Relaxed structures: LuPd3

One point defect at a time was put into LuPd3: Pd vacancy; Lu-on-Pd antisite; Lu vacancy. The perfect cell has 32 atoms. Its lattice was held, and the atoms relaxed.

A neutral Pd vacancy in LuPd3 (Pm-3m), 32-atom cell, relaxed in PBEsol:
{"group": "P4/mmm", "cell": {"a": 8.036, "c": 8.036}, "sites": [["Lu", "4j", 0.2445, 0.2445, 0], ["Lu", "4k", 0.2512, 0.2512, 0.5], ["Pd", "1b", 0, 0, 0.5], ["Pd", "1c", 0.5, 0.5, 0], ["Pd", "1d", 0.5, 0.5, 0.5], ["Pd", "2e", 0, 0.5, 0.5], ["Pd", "2f", 0, 0.5, 0], ["Pd", "8s", 0, 0.2483, 0.2508], ["Pd", "8t", 0.2496, 0.5, 0.2476]]}

A neutral Lu-on-Pd antisite in LuPd3 (Pm-3m), 32-atom cell, relaxed in PBEsol:
{"group": "P4/mmm", "cell": {"a": 8.036, "c": 8.036}, "sites": [["Lu", "1a", 0, 0, 0], ["Lu", "4j", 0.2667, 0.2667, 0], ["Lu", "4k", 0.2485, 0.2485, 0.5], ["Pd", "1b", 0, 0, 0.5], ["Pd", "1c", 0.5, 0.5, 0], ["Pd", "1d", 0.5, 0.5, 0.5], ["Pd", "2e", 0, 0.5, 0.5], ["Pd", "2f", 0, 0.5, 0], ["Pd", "8s", 0, 0.2526, 0.2431], ["Pd", "8t", 0.2493, 0.5, 0.2545]]}

A neutral Lu vacancy in LuPd3 (Pm-3m), 32-atom cell, relaxed in PBEsol:
{"group": "Pm-3m", "cell": {"a": 8.036}, "sites": [["Lu", "1b", 0.5, 0.5, 0.5], ["Lu", "3c", 0, 0.5, 0.5], ["Lu", "3d", 0, 0, 0.5], ["Pd", "12i", 0, 0.2454, 0.2454], ["Pd", "12j", 0.2495, 0.2495, 0.5]]}
